Relaxed structures: In3Ga3WO12

In In3Ga3WO12, every In atom was replaced by Al or Sc. Each began in the structure of In3Ga3WO12, and the atoms and the lattice relaxed within its symmetry.

Sc3Ga3WO12 (R3), held on the lattice of In3Ga3WO12, relaxed in PBEsol (Quantum ESPRESSO):
{"group": "R3", "cell": {"a": 9.307, "c": 8.573}, "sites": [["Ga", "9b", 0.128, 0.4506, 0.0207], ["O", "9b", 0.0081, 0.8348, 0.8714], ["O", "9b", 0.0082, 0.8059, 0.3986], ["O", "9b", 0.1146, 0.4238, 0.266], ["O", "9b", 0.1918, 0.0606, 0.1274], ["Sc", "9b", 0.0534, 0.7843, 0.6476], ["W", "3a", 0, 0, 0.0046]]}
